Crystal record: BaAg2Zn2 (I4/mmm)

The starting structure is a calculated one from the Alexandria database (agm002950476).

How was it computed?
We optimised the atoms and lattice with plane-wave r2SCAN in our DFT code, keeping the symmetry. For comparison we relaxed it with PBEsol (our DFT code) and the machine-learned potential PET-MAD-S 1.6.

Computing times, on virtual CPUs of a shared AMD EPYC server
Method | k-points | One run
r2SCAN (our DFT code) | 11×11×11 | 68 s on 1 CPU
r2SCAN (VASP) | 11×11×11 | not given
PBEsol (our DFT code) | 11×11×11 | 46 s on 1 CPU
TM (VASP) | 11×11×11 | not given
r2SCAN+SOC (our DFT code) | 11×11×11 | 74 s on 2 CPUs
HSE06 (our DFT code) | 10×10×10 | 81 s on 12 CPUs
PET-MAD-S 1.6 | n/a | under 1 s on 1 CPU
One run is the wall time to compute the 5-atom cell from scratch, at fixed geometry with those k-points, plus any analysis of its bands, orbitals and charges, which differs between methods.

The density of states is a broadened average over interpolated bands, and can be 20% or more from the value at the Fermi level itself.

Where are the atoms?
The crystal is tetragonal (I4/mmm). Its primitive cell in extended XYZ format, in Å:
5
Lattice="-2.3944 2.3944 5.0468 2.3944 -2.3944 5.0468 2.3944 2.3944 -5.0468" pbc="T T T"
Zn 0 0 3.73
Zn 0 0 6.364
Ag 0 2.394 2.523
Ag 2.394 0 2.523
Ba 0 0 0

What does the calculation predict?
Formation energy (eV/atom): r2SCAN gives −0.199, PBEsol gives −0.180, PET-MAD-S 1.6 gives −0.217
Volume per atom (Å³): r2SCAN gives 23.15, PBEsol gives 22.27, PET-MAD-S 1.6 gives 23.02
Bulk modulus (GPa): PBEsol gives 55, PET-MAD-S 1.6 gives 45
Density of states at E_F (states/eV per atom): r2SCAN gives 0.44, PBEsol gives 0.45
Shear modulus (GPa): PBEsol gives 14, PET-MAD-S 1.6 gives 17
Debye temperature from elasticity (K): PBEsol gives 167, PET-MAD-S 1.6 gives 183
Highest phonon at Γ (cm⁻¹): PBEsol gives 160, PET-MAD-S 1.6 gives 149

It has no band gap in r2SCAN. It has none in HSE06 either.

What is known of its stability?
At 0 K, PBEsol finds no imaginary vibration at the zone centre.